Computed properties of C10H8As3O6Ta (C2)

C10H8As3O6Ta was modelled from C10H8N3O6V (C2) by replacing N by As, then replacing V by Ta.

How was it computed?
The geometry is from r2SCAN+D3(BJ) (our DFT code, 500 eV cutoff) under symmetry constraints. Values from the hybrid HSE06+D3 (VASP) follow a separate relaxation.

Computing times, on virtual CPUs of a shared AMD EPYC server
Method | k-points | One run
r2SCAN+D3(BJ) (our DFT code) | 4×4×4 | 3.1 min on 1 CPU
r2SCAN+D3(BJ) (VASP) | 4×4×4 | not given
r2SCAN (VASP) | 4×4×4 | not given
HSE06+D3 (VASP) | 2×2×2 | not given
HSE12 (VASP) | 2×2×3 | not given
One run is the wall time to compute the 28-atom cell from scratch, at fixed geometry with those k-points, plus any analysis of its bands, orbitals and charges, which differs between methods. Semilocal runs correct the energies, forces and stresses of HSE06+D3 (VASP) for a coarse k-mesh, and a single run's time leaves them out.

A machine-learned potential finds that this structure, once disturbed, distorts and gains at least 90 meV per atom. The formation energy's elemental references include diamond-cubic C. HSE06+D3 (VASP): In tests on layered crystals, this functional mostly had a layer's own lattice within 1%, but put the layers 2 to 3% too far apart. The HSE06+D3 k-mesh is coarse, which can put its gap about 0.1 eV off.

Where are the atoms?
Monoclinic, C2 (No. 5), with a = 10.055 Å, b = 14.653 Å, c = 6.529 Å, β = 128.9°
H 4c (0.2657, 0.4304, 0.509), 4c (0.1329, 0.0083, 0.841), 2a (0, 0.0749, 0), 2b (0, 0.5552, 1/2), 4c (0.0888, 0.2344, 0.419)
C 4c (0.3441, 0.2872, 0.190), 4c (0.4068, 0.3664, 0.112), 4c (0.4191, 0.4611, 0.097), 2a (0, 0.0009, 0), 2b (0, 0.4813, 1/2), 4c (0.0482, 0.2949, 0.462)
As 2a (0, 0.8048, 0), 4c (0.0821, 0.4119, 0.368)
O 4c (0.1688, 0.5736, 0.265), 4c (0.3778, 0.2037, 0.151), 4c (0.2707, 0.2993, 0.280)
Ta 2a (0, 0.6398, 0)

What does the calculation predict?
Band gap (eV): r2SCAN+D3(BJ) gives 1.84, HSE06+D3 gives 2.72
Formation energy (eV/atom): r2SCAN+D3(BJ) gives −0.246
Volume per atom (Å³): r2SCAN+D3(BJ) gives 13.38, HSE06+D3 gives 13.97
Harmonic-mean electron mass (m_e): r2SCAN+D3(BJ) gives 1.080

In r2SCAN+D3(BJ) the gap is nearly direct; the valence edge is mainly O p and As p; the conduction edge is mainly C p and As p. TASK in the program GPAW has no result, as it didn't converge within the allowed steps. The machine-learned potential SevenNet-0+D3(BJ) has no result, as it relaxes the crystal to another structure.

What is known of its stability?
At 0 K, rVV10 in our DFT code finds it unstable, with imaginary vibration at the zone centre (down to 114i cm⁻¹).